Tetragonal SrRhGe2Si from first principles

The starting structure is a calculated one from the Open Quantum Materials Database.

The geometry is from r2SCAN (our DFT code, 500 eV cutoff) under symmetry constraints. Values from PBEsol (our DFT code) follow a separate relaxation.

Computing times, on virtual CPUs of a shared AMD EPYC server
Method | k-points | One run
r2SCAN (our DFT code) | 9×9×9 | 62 s on 1 CPU
PBEsol (our DFT code) | 9×9×9 | 40 s on 1 CPU
r2SCAN+rVV10 (VASP) | 9×9×9 | not given
HSE06 (our DFT code) | 7×7×7 | 45 s on 4 CPUs
HSEsol (our DFT code) | 7×7×7 | 55 s on 4 CPUs
One run is the wall time to compute the 5-atom cell from scratch, at fixed geometry with those k-points, plus any analysis of its bands, orbitals and charges, which differs between methods.

The plasma energy is the unscreened one, from the bands' slopes on the Fermi surface, which was sampled on a fine grid of its own, and not on the k-mesh. It is not the plasmon's energy, which is shifted by transitions between bands. Among metals that have been measured, Drude fits to optical data mostly come within 10% of such values for simple and noble metals. They are up to about 40% lower for transition metals and their compounds, and lower still for strongly correlated ones. The mean over directions is a root mean square. The resistivity is only the part that phonons cause in a perfect, ordered crystal, by the Boltzmann equation with harmonic phonons and no thermal expansion. In tests, half of 74 compounds measured 1.1 to 2 times r2SCAN's value, or 1.2 to 2.1 times PBEsol's, in part from their defects. A quarter measured more, carbides often several times as much, and a few about a third less than was computed. The mean over directions is the inverse of the mean conductivity, and is near a polycrystal's value.

The crystal is tetragonal (I4mm). Its primitive cell in fractional coordinates:
a, b, c = 4.423, 4.423, 5.871 Å; α, β, γ = 112.13°, 67.87°, 90°
Si 0.5935 0.4065 0.8129
Ge 0.7464 0.7536 0.5072
Ge 0.2464 0.2536 0.5072
Sr 0.0004 0.9996 0.9992
Rh 0.3586 0.6414 0.2828

Formation energy (eV/atom): r2SCAN gives −0.595, PBEsol gives −0.632
Volume per atom (Å³): r2SCAN gives 19.44, PBEsol gives 19.04
Resistivity from phonons at 300 K (mean over directions), in μΩ cm: r2SCAN gives 25.2, PBEsol gives 23.0
Drude plasma energy (mean over directions), in eV: r2SCAN gives 4.49, PBEsol gives 4.42

It has no band gap in r2SCAN. It has none in HSE06 or HSEsol either.

At 0 K, r2SCAN finds no imaginary vibration in a supercell of 135 atoms.